Relaxed structures: WPtNi

Films of WPtNi with (100) faces were cut to different thicknesses. Each has the bulk's composition, and bare surfaces. The in-plane lattice was held at the bulk's, and all atoms relaxed.

WPtNi (I4mm), relaxed in r2SCAN (VASP):
{"group": "I4mm", "cell": {"a": 2.723, "c": 11.174}, "sites": [["Ni", "2a", 0, 0, 0.6549], ["Pt", "2a", 0, 0, 0.3216], ["W", "2a", 0, 0, 0.0004]]}

WPtNi (I4mm), relaxed in PBEsol (Quantum ESPRESSO):
{"group": "I4mm", "cell": {"a": 2.711, "c": 11.097}, "sites": [["Ni", "2a", 0, 0, 0.6548], ["Pt", "2a", 0, 0, 0.3219], ["W", "2a", 0, 0, 0.0002]]}

WPtNi (I4mm), relaxed in vdW-DF3-opt2 (Quantum ESPRESSO):
{"group": "I4mm", "cell": {"a": 2.725, "c": 11.159}, "sites": [["Ni", "2a", 0, 0, 0.6545], ["Pt", "2a", 0, 0, 0.3219], ["W", "2a", 0, 0, 0.0004]]}

The (100) surface of WPtNi (I4mm), 4.1 Å film, relaxed in r2SCAN (VASP):
9
Lattice="11.1748 0 0 0 2.7231 0 0 0 15.7197" pbc="T T F"
Pt 9.28 1.362 6.311
W 5.706 1.362 6.649
Ni 1.54 1.362 6.717
Pt 3.652 0 7.86
Ni 7.512 0 7.86
W 10.886 0 7.86
Ni 1.54 1.362 9.003
W 5.706 1.362 9.07
Pt 9.28 1.362 9.408

The (100) surface of WPtNi (I4mm), 4.1 Å film, relaxed in PBEsol (Quantum ESPRESSO):
9
Lattice="11.0979 0 0 0 2.7105 0 0 0 15.7197" pbc="T T F"
Pt 9.209 1.355 6.34
W 5.658 1.355 6.648
Ni 1.542 1.355 6.71
Pt 3.62 0 7.86
Ni 7.448 0 7.86
W 10.834 0 7.86
Ni 1.542 1.355 9.01
W 5.658 1.355 9.072
Pt 9.209 1.355 9.379

The (100) surface of WPtNi (I4mm), 5.4 Å film, relaxed in r2SCAN (VASP):
12
Lattice="11.1748 0 0 0 2.7231 0 0 0 17.0796" pbc="T T F"
Ni 1.535 1.362 6.545
Pt 9.026 1.362 6.615
W 5.911 1.362 6.811
Pt 3.691 0 7.262
W 10.962 0 7.818
Ni 7.47 0 8.174
Ni 1.883 1.362 8.906
W 5.375 1.362 9.261
Pt 9.278 1.362 9.818
W 0.324 0 10.269
Pt 3.439 0 10.465
Ni 7.122 0 10.535

The (100) surface of WPtNi (I4mm), 5.4 Å film, relaxed in PBEsol (Quantum ESPRESSO):
12
Lattice="11.0979 0 0 0 2.7105 0 0 0 17.0796" pbc="T T F"
Ni 1.508 1.355 6.504
Pt 8.87 1.355 6.615
W 5.96 1.355 6.842
Pt 3.719 0 7.254
W 10.842 0 7.803
Ni 7.431 0 8.284
Ni 1.882 1.355 8.796
W 5.293 1.355 9.276
Pt 9.268 1.355 9.826
W 0.411 0 10.237
Pt 3.321 0 10.464
Ni 7.057 0 10.576

The (100) surface of WPtNi (I4mm), 5.4 Å film, relaxed in vdW-DF3-opt2 (Quantum ESPRESSO):
12
Lattice="11.1599 0 0 0 2.7253 0 0 0 17.0796" pbc="T T F"
Ni 1.503 1.363 6.492
Pt 8.94 1.363 6.599
W 5.985 1.363 6.83
Pt 3.734 0 7.241
W 10.913 0 7.806
Ni 7.47 0 8.269
Ni 1.89 1.363 8.81
W 5.333 1.363 9.273
Pt 9.314 1.363 9.838
W 0.405 0 10.25
Pt 3.36 0 10.48
Ni 7.083 0 10.588

The (100) surface of WPtNi (I4mm), 6.8 Å film, spin-polarized, relaxed in r2SCAN (VASP):
15
Lattice="11.1748 0 0 0 2.7231 0 0 0 18.4394" pbc="T T F"
Pt 9.368 1.362 6.242
W 5.566 1.362 6.664
Ni 1.66 1.362 6.87
Ni 7.474 0 7.42
Pt 3.652 0 7.813
W 10.91 0 7.903
Ni 1.597 1.362 9.22
W 5.976 1.362 9.22
Pt 8.862 1.362 9.22
W 10.91 0 10.536
Pt 3.652 0 10.626
Ni 7.474 0 11.02
Ni 1.66 1.362 11.569
W 5.566 1.362 11.776
Pt 9.368 1.362 12.198

The (100) surface of WPtNi (I4mm), 6.8 Å film, spin-polarized, relaxed in PBEsol (Quantum ESPRESSO):
15
Lattice="11.0979 0 0 0 2.7105 0 0 0 18.4394" pbc="T T F"
Pt 9.283 1.355 6.292
W 5.533 1.355 6.649
Ni 1.654 1.355 6.87
Ni 7.403 0 7.463
Pt 3.646 0 7.829
W 10.862 0 7.9
Ni 1.602 1.355 9.22
W 5.861 1.355 9.22
Pt 8.826 1.355 9.22
W 10.862 0 10.539
Pt 3.646 0 10.611
Ni 7.403 0 10.976
Ni 1.654 1.355 11.57
W 5.533 1.355 11.79
Pt 9.283 1.355 12.148
